Relaxed structures: Fe4Ni5

Films of Fe4Ni5 with (010) faces were cut to different thicknesses. Each has the bulk's composition, and bare surfaces. The in-plane lattice was held at the bulk's, and all atoms relaxed.

Fe4Ni5 (Immm), spin-polarized, relaxed in r2SCAN:
{"group": "Immm", "cell": {"a": 2.597, "b": 8.69, "c": 8.968}, "sites": [["Fe", "8l", 0, 0.3462, 0.3179], ["Ni", "2a", 0, 0, 0], ["Ni", "4g", 0, 0.3001, 0], ["Ni", "4i", 0, 0, 0.3627]]}
